Computed properties of TaNbP2 (Pmm2)

This crystal was derived from TaMoP2 (Pmm2; itself made from MoP by substitution) by replacing Mo by Nb.

How was it computed?
The geometry is from PBEsol (VASP, 450 eV cutoff) under symmetry constraints. Values from the machine-learned potential MACE-MPA-0 and PW91 (GPAW) follow a separate relaxation.

Computing times, on virtual CPUs of a shared server
Method | k-points | One run
PBEsol (VASP) | 11×11×7 | not given
PW91 (GPAW) | 11×11×7 | 2 min on 2 CPUs
TPSS (VASP) | 11×11×7 | not given
MACE-MPA-0 | n/a | under 1 s on 1 CPU
One run is the wall time to compute the 4-atom cell from scratch, at fixed geometry with those k-points, plus any analysis of its bands, orbitals and charges, which differs between methods.

The density of states is a broadened average over interpolated bands, and can be 20% or more from the value at the Fermi level itself. The formation energy's elemental references include orthorhombic P. The Fermi velocity is from interpolated bands, which at times puts it 10 to 20% too low.

Where are the atoms?
Orthorhombic, Pmm2 (No. 25), with a = 3.286 Å, b = 3.319 Å, c = 5.696 Å
P 1d (1/2, 1/2, 0.833), 1b (0, 1/2, 0.333)
Nb 1c (1/2, 0, 0.499)
Ta 1a (0, 0, 0.001)

What does the calculation predict?
Property | PBEsol | MACE-MPA-0 | PW91
Formation energy (eV/atom) | −1.054 | −0.931 | −0.995
Volume per atom (Å³) | 15.53 | 15.50 | 16.02
Bulk modulus (GPa) | 208 | 190 | n/a
Density of states at E_F (states/eV per atom) | 0.18 | n/a | 0.19
Shear modulus (GPa) | 129 | 112 | n/a
Debye temperature from elasticity (K) | 503 | 467 | n/a
Highest phonon at Γ (cm⁻¹) | 394 | 252 | n/a
Mean Fermi velocity (10⁵ m/s) | 3.6 | n/a | 3.3

It has no band gap in PBEsol, and the states at the Fermi level are mainly Nb d and Ta d.

What is known of its stability?
At 0 K, PBEsol finds no imaginary vibration at the zone centre.